Relaxed structures: PtSe2

Hydrostatic pressure was applied to PtSe2. The atoms and the lattice relaxed at each pressure.

PtSe2 (P-3m1), at 3 GPa, relaxed in PBE+D3(BJ) (VASP):
{"group": "P-3m1", "cell": {"a": 3.753, "c": 4.67}, "sites": [["Pt", "1a", 0, 0, 0], ["Se", "2d", "1/3", "2/3", 0.2728]]}
